Relaxed structures: Sc3W3Bi2

In Sc3W3Bi2 at 2 GPa, every Bi atom was replaced by As or Sb. Each began in the structure of Sc3W3Bi2, and the atoms and the lattice relaxed at 2 GPa within its symmetry.

Sc3W3As2 (Amm2), at 2 GPa, relaxed in PBE (VASP):
{"group": "Amm2", "cell": {"a": 4.747, "b": 6.073, "c": 9.511}, "sites": [["As", "2a", 0, 0, 0.6417], ["As", "2b", 0.5, 0, 0.3397], ["Sc", "2a", 0, 0, 0.1526], ["Sc", "4e", 0.5, 0.2326, 0.5983], ["W", "2b", 0.5, 0, 0.8638], ["W", "4d", 0, 0.2311, 0.9028]]}

Sc3W3Sb2 (Amm2), at 2 GPa, relaxed in PBE (VASP):
{"group": "Amm2", "cell": {"a": 4.908, "b": 6.061, "c": 10.179}, "sites": [["Sb", "2a", 0, 0, 0.6557], ["Sb", "2b", 0.5, 0, 0.3355], ["Sc", "2a", 0, 0, 0.1709], ["Sc", "4e", 0.5, 0.2498, 0.5804], ["W", "2b", 0.5, 0, 0.8379], ["W", "4d", 0, 0.2115, 0.9197]]}
